Hg5STe4 (Imm2)

The starting structure is that of HgTe (F-43m), with 1/5 of the Te replaced by S in one ordered arrangement.

Method
The geometry is from PBEsol (VASP, 450 eV cutoff) under symmetry constraints. Values from the machine-learned potential PET-OMAD-S follow a separate relaxation.

Computing times, on virtual CPUs of a shared server
Method | k-points | One run
PBEsol (VASP) | 5×5×5 | 4.3 min on 1 CPU
PET-OMAD-S | n/a | under 1 s on 1 CPU
One run is the wall time to compute the 10-atom cell from scratch, at fixed geometry with those k-points, plus any analysis of its bands, orbitals and charges, which differs between methods.

The formation energy's elemental references include the S8 molecule.

Properties
Property | Method and value
Formation energy (eV/atom) | PBEsol gives −0.137, PET-OMAD-S gives −0.134
Volume per atom (Å³) | PBEsol gives 32.59, PET-OMAD-S gives 32.53
Bulk modulus (GPa) | PBEsol gives 44, PET-OMAD-S gives 42
Highest TO phonon at Γ (cm⁻¹) | PBEsol gives 239, PET-OMAD-S gives 238

It has no band gap in PBEsol. The force field Stillinger-Weber disagrees on the highest TO phonon at Γ, giving 326 cm⁻¹.

Stability
At 0 K, PBEsol finds no imaginary vibration at the zone centre.

Structure
data_Hg5STe4
_symmetry_space_group_name_H-M 'Imm2'
_symmetry_Int_Tables_number 44
_cell_length_a 4.531
_cell_length_b 22.644
_cell_length_c 6.353
_cell_angle_alpha 90
_cell_angle_beta 90
_cell_angle_gamma 90
loop_
_atom_site_label
_atom_site_fract_x
_atom_site_fract_y
_atom_site_fract_z
S1 0 0 0.2521
Te1 0 0.4038 0.2462
Te2 0 0.1948 0.2519
Hg1 0 0.2976 0.0124
Hg2 0 0.0898 0.0066
Hg3 0.5 0 0.4637